Relaxed structures: AgZn

A uniaxial stress strained AgZn along [111]. Positive strain is tensile. The atoms and the rest of the lattice relaxed, so that the only stress is the imposed one.

AgZn (Pm-3m), unstable to distortion according to a learned potential, relaxed in r2SCAN+D3(BJ)-ATM (our DFT code):
{"group": "Pm-3m", "cell": {"a": 3.13}, "sites": [["Ag", "1a", 0, 0, 0], ["Zn", "1b", 0.5, 0.5, 0.5]]}

AgZn (Pm-3m), -1% uniaxial strain along [111], relaxed in r2SCAN (our DFT code):
{"group": "R-3m", "cell": {"a": 4.456, "c": 5.387}, "sites": [["Ag", "3a", 0, 0, 0], ["Zn", "3b", 0, 0, 0.5]]}

AgZn (Pm-3m), -1% uniaxial strain along [111], relaxed in PBEsol (our DFT code):
{"group": "R-3m", "cell": {"a": 4.423, "c": 5.348}, "sites": [["Ag", "3a", 0, 0, 0], ["Zn", "3b", 0, 0, 0.5]]}

AgZn (Pm-3m), -1% uniaxial strain along [111], relaxed in LDA (VASP):
{"group": "R-3m", "cell": {"a": 4.373, "c": 5.286}, "sites": [["Ag", "3a", 0, 0, 0], ["Zn", "3b", 0, 0, 0.5]]}

AgZn (Pm-3m), +1% uniaxial strain along [111], relaxed in r2SCAN (our DFT code):
{"group": "R-3m", "cell": {"a": 4.433, "c": 5.496}, "sites": [["Ag", "3a", 0, 0, 0], ["Zn", "3b", 0, 0, 0.5]]}

AgZn (Pm-3m), +1% uniaxial strain along [111], relaxed in PBEsol (our DFT code):
{"group": "R-3m", "cell": {"a": 4.4, "c": 5.456}, "sites": [["Ag", "3a", 0, 0, 0], ["Zn", "3b", 0, 0, 0.5]]}

AgZn (Pm-3m), +1% uniaxial strain along [111], relaxed in LDA (VASP):
{"group": "R-3m", "cell": {"a": 4.348, "c": 5.393}, "sites": [["Ag", "3a", 0, 0, 0], ["Zn", "3b", 0, 0, 0.5]]}

AgZn (Pm-3m), +2% uniaxial strain along [111], relaxed in r2SCAN (our DFT code):
{"group": "R-3m", "cell": {"a": 4.424, "c": 5.551}, "sites": [["Ag", "3a", 0, 0, 0], ["Zn", "3b", 0, 0, 0.5]]}

AgZn (Pm-3m), +2% uniaxial strain along [111], relaxed in PBEsol (our DFT code):
{"group": "R-3m", "cell": {"a": 4.39, "c": 5.51}, "sites": [["Ag", "3a", 0, 0, 0], ["Zn", "3b", 0, 0, 0.5]]}

AgZn (Pm-3m), +2% uniaxial strain along [111], relaxed in LDA (VASP):
{"group": "R-3m", "cell": {"a": 4.339, "c": 5.446}, "sites": [["Ag", "3a", 0, 0, 0], ["Zn", "3b", 0, 0, 0.5]]}

AgZn (Pm-3m), +2% uniaxial strain along [111], relaxed in r2SCAN+D3(BJ)-ATM (our DFT code):
{"group": "R-3m", "cell": {"a": 4.406, "c": 5.529}, "sites": [["Ag", "3a", 0, 0, 0], ["Zn", "3b", 0, 0, 0.5]]}

AgZn (Pm-3m), +2% uniaxial strain along [111], other dimensions held, relaxed in r2SCAN (our DFT code):
{"group": "R-3m", "cell": {"a": 4.443, "c": 5.551}, "sites": [["Ag", "3a", 0, 0, 0], ["Zn", "3b", 0, 0, 0.5]]}

AgZn (Pm-3m), +2% uniaxial strain along [111], other dimensions held, relaxed in PBEsol (our DFT code):
{"group": "R-3m", "cell": {"a": 4.41, "c": 5.51}, "sites": [["Ag", "3a", 0, 0, 0], ["Zn", "3b", 0, 0, 0.5]]}

AgZn (Pm-3m), +2% uniaxial strain along [111], other dimensions held, relaxed in LDA (VASP):
{"group": "R-3m", "cell": {"a": 4.36, "c": 5.446}, "sites": [["Ag", "3a", 0, 0, 0], ["Zn", "3b", 0, 0, 0.5]]}
